Relaxed structures: Ir2CuZn

Films of Ir2CuZn with (110) faces were cut to different thicknesses. Each has the bulk's composition, and bare surfaces. The in-plane lattice was held at the bulk's, and all atoms relaxed.

The (110) surface of Ir2CuZn (P4mm), 3.8 Å film, relaxed in r2SCAN (VASP):
8
Lattice="7.2586 0 0 0 3.8568 0 0 0 14.9165" pbc="T T F"
Zn 5.41 0 6.121
Cu 3.878 1.928 6.649
Ir 7.002 1.928 6.614
Ir 1.808 0 6.745
Ir 1.808 1.928 8.171
Cu 3.878 0 8.267
Ir 7.002 0 8.302
Zn 5.41 1.928 8.796

The (110) surface of Ir2CuZn (P4mm), 3.8 Å film, relaxed in PBEsol (VASP):
8
Lattice="7.2515 0 0 0 3.8329 0 0 0 14.9165" pbc="T T F"
Zn 5.394 0 6.169
Cu 3.834 1.916 6.636
Ir 7.034 1.916 6.623
Ir 1.818 0 6.716
Ir 1.818 1.916 8.2
Cu 3.834 0 8.28
Ir 7.034 0 8.293
Zn 5.394 1.916 8.747

The (110) surface of Ir2CuZn (P4mm), 5.7 Å film, relaxed in r2SCAN (VASP):
12
Lattice="7.2586 0 0 0 3.8568 0 0 0 16.833" pbc="T T F"
Zn 5.384 0 6.361
Ir 1.85 0 6.605
Cu 3.669 1.928 6.591
Ir 7.183 1.928 6.579
Cu 3.723 0 8.416
Ir 7.202 0 8.416
Ir 1.829 1.928 8.416
Zn 5.367 1.928 8.416
Ir 1.85 0 10.228
Cu 3.669 1.928 10.242
Ir 7.183 1.928 10.254
Zn 5.384 0 10.472

The (110) surface of Ir2CuZn (P4mm), 5.7 Å film, relaxed in PBEsol (VASP):
12
Lattice="7.2515 0 0 0 3.8329 0 0 0 16.833" pbc="T T F"
Zn 5.378 0 6.369
Ir 1.845 0 6.613
Cu 3.66 1.916 6.597
Ir 7.186 1.916 6.59
Cu 3.712 0 8.416
Ir 7.199 0 8.416
Ir 1.828 1.916 8.416
Zn 5.36 1.916 8.416
Ir 1.845 0 10.22
Cu 3.66 1.916 10.236
Ir 7.186 1.916 10.243
Zn 5.378 0 10.464

The (110) surface of Ir2CuZn (P4mm), 7.7 Å film, relaxed in r2SCAN (VASP):
16
Lattice="7.2586 0 0 0 3.8568 0 0 0 18.7495" pbc="T T F"
Zn 5.372 0 6.369
Ir 1.879 0 6.584
Cu 3.705 1.928 6.613
Ir 7.145 1.928 6.584
Ir 7.255 0 8.39
Ir 1.799 1.928 8.372
Cu 3.657 0 8.463
Zn 5.383 1.928 8.452
Zn 5.383 0 10.298
Cu 3.657 1.928 10.286
Ir 1.799 0 10.377
Ir 7.255 1.928 10.36
Cu 3.705 0 12.136
Ir 7.145 0 12.165
Ir 1.879 1.928 12.165
Zn 5.372 1.928 12.38

The (110) surface of Ir2CuZn (P4mm), 7.7 Å film, relaxed in PBEsol (VASP):
16
Lattice="7.2515 0 0 0 3.8329 0 0 0 18.7495" pbc="T T F"
Zn 5.369 0 6.381
Ir 1.869 0 6.597
Cu 3.686 1.916 6.621
Ir 7.155 1.916 6.597
Ir 7.25 0 8.398
Ir 1.8 1.916 8.385
Zn 5.376 1.916 8.449
Cu 3.653 0 8.464
Zn 5.376 0 10.3
Cu 3.653 1.916 10.285
Ir 1.8 0 10.364
Ir 7.25 1.916 10.352
Cu 3.686 0 12.128
Ir 7.155 0 12.152
Ir 1.869 1.916 12.152
Zn 5.369 1.916 12.368
